Relaxed structures: Pb3CdSe4

Hydrostatic pressure was applied to Pb3CdSe4. The atoms and the lattice relaxed at each pressure.

Pb3CdSe4 (I4/mmm), unstable to distortion according to a learned potential, relaxed in LDA (VASP):
{"group": "I4/mmm", "cell": {"a": 5.973, "c": 11.773}, "sites": [["Cd", "2a", 0, 0, 0], ["Pb", "2b", 0, 0, 0.5], ["Pb", "4d", 0, 0.5, 0.25], ["Se", "4c", 0, 0.5, 0], ["Se", "4e", 0, 0, 0.234]]}

Pb3CdSe4 (I4/mmm), unstable to distortion according to a learned potential, relaxed in SG4 (VASP):
{"group": "I4/mmm", "cell": {"a": 6.013, "c": 11.855}, "sites": [["Cd", "2a", 0, 0, 0], ["Pb", "2b", 0, 0, 0.5], ["Pb", "4d", 0, 0.5, 0.25], ["Se", "4c", 0, 0.5, 0], ["Se", "4e", 0, 0, 0.2341]]}

Pb3CdSe4 (I4/mmm), unstable to distortion according to a learned potential, relaxed in HSE06 (VASP):
{"group": "I4/mmm", "cell": {"a": 6.093, "c": 11.998}, "sites": [["Cd", "2a", 0, 0, 0], ["Pb", "2b", 0, 0, 0.5], ["Pb", "4d", 0, 0.5, 0.25], ["Se", "4c", 0, 0.5, 0], ["Se", "4e", 0, 0, 0.2331]]}

Pb3CdSe4 (I4/mmm), unstable to distortion according to a learned potential, relaxed in WC (SIESTA):
{"group": "I4/mmm", "cell": {"a": 6.063, "c": 11.976}, "sites": [["Cd", "2a", 0, 0, 0], ["Pb", "2b", 0, 0, 0.5], ["Pb", "4d", 0, 0.5, 0.25], ["Se", "4c", 0, 0.5, 0], ["Se", "4e", 0, 0, 0.2336]]}

Pb3CdSe4 (I4/mmm), at 2 GPa, relaxed in r2SCAN (VASP):
{"group": "I4/mmm", "cell": {"a": 6.029, "c": 11.888}, "sites": [["Cd", "2a", 0, 0, 0], ["Pb", "2b", 0, 0, 0.5], ["Pb", "4d", 0, 0.5, 0.25], ["Se", "4c", 0, 0.5, 0], ["Se", "4e", 0, 0, 0.2338]]}

Pb3CdSe4 (I4/mmm), at 2 GPa, relaxed in PBEsol (GPAW):
{"group": "I4/mmm", "cell": {"a": 5.948, "c": 11.735}, "sites": [["Cd", "2a", 0, 0, 0], ["Pb", "2b", 0, 0, 0.5], ["Pb", "4d", 0, 0.5, 0.25], ["Se", "4c", 0, 0.5, 0], ["Se", "4e", 0, 0, 0.2343]]}

Pb3CdSe4 (I4/mmm), at 2 GPa, relaxed in LDA (VASP):
{"group": "I4/mmm", "cell": {"a": 5.911, "c": 11.666}, "sites": [["Cd", "2a", 0, 0, 0], ["Pb", "2b", 0, 0, 0.5], ["Pb", "4d", 0, 0.5, 0.25], ["Se", "4c", 0, 0.5, 0], ["Se", "4e", 0, 0, 0.2344]]}

Pb3CdSe4 (I4/mmm), at 2 GPa, relaxed in SG4 (VASP):
{"group": "I4/mmm", "cell": {"a": 5.944, "c": 11.733}, "sites": [["Cd", "2a", 0, 0, 0], ["Pb", "2b", 0, 0, 0.5], ["Pb", "4d", 0, 0.5, 0.25], ["Se", "4c", 0, 0.5, 0], ["Se", "4e", 0, 0, 0.2348]]}

Pb3CdSe4 (I4/mmm), at 2 GPa, relaxed in HSE06 (VASP):
{"group": "I4/mmm", "cell": {"a": 6.019, "c": 11.87}, "sites": [["Cd", "2a", 0, 0, 0], ["Pb", "2b", 0, 0, 0.5], ["Pb", "4d", 0, 0.5, 0.25], ["Se", "4c", 0, 0.5, 0], ["Se", "4e", 0, 0, 0.2338]]}

Pb3CdSe4 (I4/mmm), at 2 GPa, relaxed in WC (SIESTA):
{"group": "I4/mmm", "cell": {"a": 5.995, "c": 11.854}, "sites": [["Cd", "2a", 0, 0, 0], ["Pb", "2b", 0, 0, 0.5], ["Pb", "4d", 0, 0.5, 0.25], ["Se", "4c", 0, 0.5, 0], ["Se", "4e", 0, 0, 0.2345]]}

Pb3CdSe4 (I4/mmm), at 4 GPa, relaxed in r2SCAN (VASP):
{"group": "I4/mmm", "cell": {"a": 5.967, "c": 11.776}, "sites": [["Cd", "2a", 0, 0, 0], ["Pb", "2b", 0, 0, 0.5], ["Pb", "4d", 0, 0.5, 0.25], ["Se", "4c", 0, 0.5, 0], ["Se", "4e", 0, 0, 0.2343]]}

Pb3CdSe4 (I4/mmm), at 4 GPa, relaxed in PBEsol (GPAW):
{"group": "I4/mmm", "cell": {"a": 5.89, "c": 11.63}, "sites": [["Cd", "2a", 0, 0, 0], ["Pb", "2b", 0, 0, 0.5], ["Pb", "4d", 0, 0.5, 0.25], ["Se", "4c", 0, 0.5, 0], ["Se", "4e", 0, 0, 0.2347]]}

Pb3CdSe4 (I4/mmm), at 4 GPa, relaxed in LDA (VASP):
{"group": "I4/mmm", "cell": {"a": 5.859, "c": 11.567}, "sites": [["Cd", "2a", 0, 0, 0], ["Pb", "2b", 0, 0, 0.5], ["Pb", "4d", 0, 0.5, 0.25], ["Se", "4c", 0, 0.5, 0], ["Se", "4e", 0, 0, 0.2347]]}

Pb3CdSe4 (I4/mmm), at 4 GPa, relaxed in SG4 (VASP):
{"group": "I4/mmm", "cell": {"a": 5.886, "c": 11.625}, "sites": [["Cd", "2a", 0, 0, 0], ["Pb", "2b", 0, 0, 0.5], ["Pb", "4d", 0, 0.5, 0.25], ["Se", "4c", 0, 0.5, 0], ["Se", "4e", 0, 0, 0.2351]]}

Pb3CdSe4 (I4/mmm), at 4 GPa, relaxed in HSE06 (VASP):
{"group": "I4/mmm", "cell": {"a": 5.957, "c": 11.758}, "sites": [["Cd", "2a", 0, 0, 0], ["Pb", "2b", 0, 0, 0.5], ["Pb", "4d", 0, 0.5, 0.25], ["Se", "4c", 0, 0.5, 0], ["Se", "4e", 0, 0, 0.2344]]}

Pb3CdSe4 (I4/mmm), at 4 GPa, relaxed in WC (SIESTA):
{"group": "I4/mmm", "cell": {"a": 5.937, "c": 11.747}, "sites": [["Cd", "2a", 0, 0, 0], ["Pb", "2b", 0, 0, 0.5], ["Pb", "4d", 0, 0.5, 0.25], ["Se", "4c", 0, 0.5, 0], ["Se", "4e", 0, 0, 0.2352]]}

Pb3CdSe4 (I4/mmm), at 6 GPa, relaxed in r2SCAN (VASP):
{"group": "I4/mmm", "cell": {"a": 5.913, "c": 11.677}, "sites": [["Cd", "2a", 0, 0, 0], ["Pb", "2b", 0, 0, 0.5], ["Pb", "4d", 0, 0.5, 0.25], ["Se", "4c", 0, 0.5, 0], ["Se", "4e", 0, 0, 0.2348]]}

Pb3CdSe4 (I4/mmm), at 6 GPa, relaxed in PBEsol (GPAW):
{"group": "I4/mmm", "cell": {"a": 5.838, "c": 11.534}, "sites": [["Cd", "2a", 0, 0, 0], ["Pb", "2b", 0, 0, 0.5], ["Pb", "4d", 0, 0.5, 0.25], ["Se", "4c", 0, 0.5, 0], ["Se", "4e", 0, 0, 0.235]]}

Pb3CdSe4 (I4/mmm), at 6 GPa, relaxed in LDA (VASP):
{"group": "I4/mmm", "cell": {"a": 5.811, "c": 11.481}, "sites": [["Cd", "2a", 0, 0, 0], ["Pb", "2b", 0, 0, 0.5], ["Pb", "4d", 0, 0.5, 0.25], ["Se", "4c", 0, 0.5, 0], ["Se", "4e", 0, 0, 0.2351]]}

Pb3CdSe4 (I4/mmm), at 6 GPa, relaxed in SG4 (VASP):
{"group": "I4/mmm", "cell": {"a": 5.835, "c": 11.529}, "sites": [["Cd", "2a", 0, 0, 0], ["Pb", "2b", 0, 0, 0.5], ["Pb", "4d", 0, 0.5, 0.25], ["Se", "4c", 0, 0.5, 0], ["Se", "4e", 0, 0, 0.2355]]}

Pb3CdSe4 (I4/mmm), at 6 GPa, relaxed in HSE06 (VASP):
{"group": "I4/mmm", "cell": {"a": 5.901, "c": 11.659}, "sites": [["Cd", "2a", 0, 0, 0], ["Pb", "2b", 0, 0, 0.5], ["Pb", "4d", 0, 0.5, 0.25], ["Se", "4c", 0, 0.5, 0], ["Se", "4e", 0, 0, 0.235]]}

Pb3CdSe4 (I4/mmm), at 6 GPa, relaxed in WC (SIESTA):
{"group": "I4/mmm", "cell": {"a": 5.887, "c": 11.652}, "sites": [["Cd", "2a", 0, 0, 0], ["Pb", "2b", 0, 0, 0.5], ["Pb", "4d", 0, 0.5, 0.25], ["Se", "4c", 0, 0.5, 0], ["Se", "4e", 0, 0, 0.2355]]}

Pb3CdSe4 (I4/mmm), at 8 GPa, relaxed in r2SCAN (VASP):
{"group": "I4/mmm", "cell": {"a": 5.862, "c": 11.59}, "sites": [["Cd", "2a", 0, 0, 0], ["Pb", "2b", 0, 0, 0.5], ["Pb", "4d", 0, 0.5, 0.25], ["Se", "4c", 0, 0.5, 0], ["Se", "4e", 0, 0, 0.2355]]}

Pb3CdSe4 (I4/mmm), at 8 GPa, relaxed in PBEsol (GPAW):
{"group": "I4/mmm", "cell": {"a": 5.793, "c": 11.447}, "sites": [["Cd", "2a", 0, 0, 0], ["Pb", "2b", 0, 0, 0.5], ["Pb", "4d", 0, 0.5, 0.25], ["Se", "4c", 0, 0.5, 0], ["Se", "4e", 0, 0, 0.2353]]}

Pb3CdSe4 (I4/mmm), at 8 GPa, relaxed in LDA (VASP):
{"group": "I4/mmm", "cell": {"a": 5.769, "c": 11.4}, "sites": [["Cd", "2a", 0, 0, 0], ["Pb", "2b", 0, 0, 0.5], ["Pb", "4d", 0, 0.5, 0.25], ["Se", "4c", 0, 0.5, 0], ["Se", "4e", 0, 0, 0.2353]]}

Pb3CdSe4 (I4/mmm), at 8 GPa, relaxed in SG4 (VASP):
{"group": "I4/mmm", "cell": {"a": 5.789, "c": 11.443}, "sites": [["Cd", "2a", 0, 0, 0], ["Pb", "2b", 0, 0, 0.5], ["Pb", "4d", 0, 0.5, 0.25], ["Se", "4c", 0, 0.5, 0], ["Se", "4e", 0, 0, 0.2358]]}

Pb3CdSe4 (I4/mmm), at 8 GPa, relaxed in HSE06 (VASP):
{"group": "I4/mmm", "cell": {"a": 5.85, "c": 11.57}, "sites": [["Cd", "2a", 0, 0, 0], ["Pb", "2b", 0, 0, 0.5], ["Pb", "4d", 0, 0.5, 0.25], ["Se", "4c", 0, 0.5, 0], ["Se", "4e", 0, 0, 0.2357]]}

Pb3CdSe4 (I4/mmm), at 8 GPa, relaxed in WC (SIESTA):
{"group": "I4/mmm", "cell": {"a": 5.84, "c": 11.566}, "sites": [["Cd", "2a", 0, 0, 0], ["Pb", "2b", 0, 0, 0.5], ["Pb", "4d", 0, 0.5, 0.25], ["Se", "4c", 0, 0.5, 0], ["Se", "4e", 0, 0, 0.2357]]}
